Orthorhombic Ca2MnGe3 from first principles

The starting structure is that of LiCa2Ge3 (Pnnm), with Li replaced by Mn.

Method
VASP relaxed the atoms and the lattice in PBE, with PBE PAW potentials (Ca_pv, Mn_pv, Ge_d), a 520 eV cutoff, Gaussian smearing of 0.1 eV and 3×3×6 k-points along the computed cell's own vectors. The spins are collinear and spin–orbit coupling is left out, so no moment has an orbital part. An atom's moment is the part within a sphere round it, so the atoms' moments needn't add up to the cell's. In a test, such moments on V to Ni lay typically 0.2 to 0.4 μB from measured ordered moments. In a test, a search of spin orders like the one below ended with antiparallel spins for three in four known antiferromagnets, and with parallel ones for seven in eight ferromagnets.

Computing times, on virtual CPUs of a shared Intel Xeon server
Method | k-points | Work | Runs | Total CPU time
PBE (VASP) | 3×3×6 | 1 cell of 24 atoms, relaxed | 7 | 9 h
A total includes any relaxation, mostly from another method's geometry, and further runs for band edges, spin states, other properties or references, whose cells and meshes can differ.

The PBE formation energy is against the pure elements, each relaxed by the same method, and has no fitted corrections. In a test on known compounds, such values lay typically 0.05 eV per atom from measured enthalpies, and over 0.18 in one case of ten. It doesn't show whether the crystal is stable against other compounds.

Results
Property | Method and value
Net spin moment of the 24-atom cell | PBE gives 0.00 μB
Formation energy | PBE gives −0.418 eV/atom
Volume | PBE gives 21.75 Å³ per atom

In PBE the state given has antiparallel spins that cancel, and no gap or one of under 0.1 eV. Its spins started with sizes of 4 μB on Mn. The crystal was first relaxed from a start with parallel spins, and two other patterns of signs were then tried at that geometry. The lower lay 35 meV per atom of Mn below the first state, so it was relaxed in its turn and is the one given. The first had parallel spins, with a net moment of 14.63 μB for this cell. An order that wasn't tried may lie lower. The relaxation kept the symmetry of the atoms and their starting spins. Any distortions of under 0.02 Å were then averaged out.

Structure
The crystal is orthorhombic (Pnnm). Its 24-atom cell in fractional coordinates:
a, b, c = 10.958, 11.124, 4.282 Å; α, β, γ = 90°, 90°, 90°
Ca 0.0603 0.1447 0
Ca 0.1802 0.4209 0.5
Ca 0.9397 0.8553 0
Ca 0.6802 0.0791 0
Ca 0.8198 0.5791 0.5
Ca 0.5603 0.3553 0.5
Ca 0.3198 0.9209 0
Ca 0.4397 0.6447 0.5
Mn 0.1327 0.7122 0.5
Mn 0.8673 0.2878 0.5
Mn 0.3673 0.2122 0
Mn 0.6327 0.7878 0
Ge 0.2523 0.6445 0
Ge 0.473 0.1107 0.5
Ge 0.2477 0.1445 0.5
Ge 0.527 0.8893 0.5
Ge 0.1102 0.9423 0.5
Ge 0.7523 0.8555 0.5
Ge 0.027 0.6107 0
Ge 0.6102 0.5577 0
Ge 0.7477 0.3555 0
Ge 0.3898 0.4423 0
Ge 0.8898 0.0577 0.5
Ge 0.973 0.3893 0

Spin moments in μB, in the same order of atoms:
PBE: 0.01 0.00 −0.01 0.00 0.00 −0.01 0.00 0.01 3.49 −3.49 3.49 −3.49 −0.03 −0.05 −0.03 0.05 −0.03 0.03 −0.05 0.03 0.03 −0.03 0.03 0.05